Computed properties of In5Sn (Cmmm)

The starting structure is a calculated one from the Alexandria database (agm001192949).

Method
Our DFT code relaxed the cell in r2SCAN, with our DFT code's soft PAW datasets, plane waves to 500 eV, Gaussian smearing of 0.1 eV. A copy was also relaxed with PBEsol (our DFT code).

Computing times, on virtual CPUs of a shared AMD EPYC server
Method | k-points | One run
r2SCAN (our DFT code) | 8×8×9 | 83 s on 1 CPU
PBEsol (our DFT code) | 8×8×9 | 53 s on 1 CPU
r2SCAN+SOC (our DFT code) | 8×8×9 | 1.7 min on 2 CPUs
HSE06 (our DFT code) | 7×7×7 | 47 s on 8 CPUs
One run is the wall time to compute the 6-atom cell from scratch, at fixed geometry with those k-points, plus any analysis of its bands, orbitals and charges, which differs between methods.

The plasma energy is the unscreened one, from the bands' slopes on the Fermi surface, which was sampled on a fine grid of its own, and not on the k-mesh. It is not the plasmon's energy, which is shifted by transitions between bands. Among metals that have been measured, Drude fits to optical data mostly come within 10% of such values for simple and noble metals. They are up to about 40% lower for transition metals and their compounds, and lower still for strongly correlated ones. The mean over directions is a root mean square. The product ρλ of resistivity and mean free path follows from the Fermi surface alone, which was sampled on a fine grid of its own, and not on the k-mesh. It assumes one mean free path λ for all electrons, and gives neither ρ nor λ by itself. The smaller it is, the less resistivity a thin film's or wire's surfaces add. As a guide to real films it is rough: among metals that have been measured, fits to resistivity against thickness match it for some, and are larger for most, at times tenfold. The mean over directions is a harmonic one.

Properties
Property | Method and value
Formation energy (eV/atom) | r2SCAN gives 0.041, PBEsol gives −0.001
Volume per atom (Å³) | r2SCAN gives 26.48, PBEsol gives 25.73
Drude plasma energy (mean over directions), in eV | r2SCAN gives 9.35, PBEsol gives 9.35
Resistivity times mean free path, ρλ (mean over directions), in 10⁻¹⁶ Ω m² | r2SCAN gives 8.19, PBEsol gives 7.96

It has no band gap in r2SCAN, and the states at the Fermi level are mainly In p and In s. It has none in HSE06 either. BEEF-vdW in the program VASP disagrees on the volume per atom, giving 28.76 Å³.

Stability
At 0 K, PBEsol finds no imaginary vibration in a supercell of 162 atoms. In r2SCAN it is unstable against its elements.

Structure
data_In5Sn
_symmetry_space_group_name_H-M 'Cmmm'
_symmetry_Int_Tables_number 65
_cell_length_a 4.889
_cell_length_b 14.866
_cell_length_c 4.373
_cell_angle_alpha 90
_cell_angle_beta 90
_cell_angle_gamma 90
loop_
_atom_site_label
_atom_site_fract_x
_atom_site_fract_y
_atom_site_fract_z
In1 0 0 0
In2 0 0.3335 0
In3 0 0.1668 0.5
Sn1 0 0.5 0.5